Orthorhombic Nb2V3Tl from first principles

Nb2V3Tl was built from V5In (Cmmm) by replacing In by Tl, then replacing 40% of the V by Nb in an ordered pattern.

The geometry is from r2SCAN (our DFT code, 500 eV cutoff) under symmetry constraints. Values from the hybrid HSE06 (our DFT code), PBEsol (our DFT code) and the hybrid HISS+SOC (our DFT code) follow a separate relaxation.

Computing times, on virtual CPUs of a shared AMD EPYC server
Method | k-points | One run
r2SCAN (our DFT code) | 8×8×11 | 65 s on 1 CPU
r2SCAN (VASP) | 8×8×11 | not given
PBEsol (our DFT code) | 8×8×11 | 52 s on 1 CPU
r2SCAN-L (VASP) | 8×8×11 | not given
HSE06 (our DFT code) | 7×7×9 | 57 s on 6 CPUs
HISS+SOC (our DFT code) | 7×7×9 | 3.4 min on 16 CPUs
One run is the wall time to compute the 6-atom cell from scratch, at fixed geometry with those k-points, plus any analysis of its bands, orbitals and charges, which differs between methods.

HSE06 tends to make a metal's bands too wide and its moments too large, so a GGA is often nearer to measurement. HISS+SOC tends to make a metal's bands too wide and its moments too large, so a GGA is often nearer to measurement. HISS is a doubly range-separated hybrid on PBE, with exact exchange only at middle range. The density of states is a broadened average over interpolated bands, and can be 20% or more from the value at the Fermi level itself.

Property | r2SCAN | HSE06 | PBEsol | HISS+SOC
Formation energy (eV/atom) | 0.179 | 0.121 | 0.193 | n/a
Volume per atom (Å³) | 16.45 | 16.29 | 16.05 | 16.13
Density of states within 0.4 eV of E_F (states/eV per atom) | 0.86 | 0.54 | 0.95 | 0.48

It has no band gap in r2SCAN, and the states at the Fermi level are mainly V d and Nb d. It has none in HSE06 or HISS+SOC either.

At 0 K, PBEsol finds no imaginary vibration at the zone centre. In r2SCAN it is unstable against its elements.

The crystal is orthorhombic (Amm2). Its primitive cell in POSCAR format:
Nb2V3Tl
1.0
2.34 -6.4436 0
2.34 6.4436 0
0 0 3.2734
Nb V Tl
2 3 1
Direct
0.9993 0.0007 0
0.3154 0.6846 0
0.6863 0.3137 0
0.8289 0.1711 0.5
0.1626 0.8374 0.5
0.5075 0.4925 0.5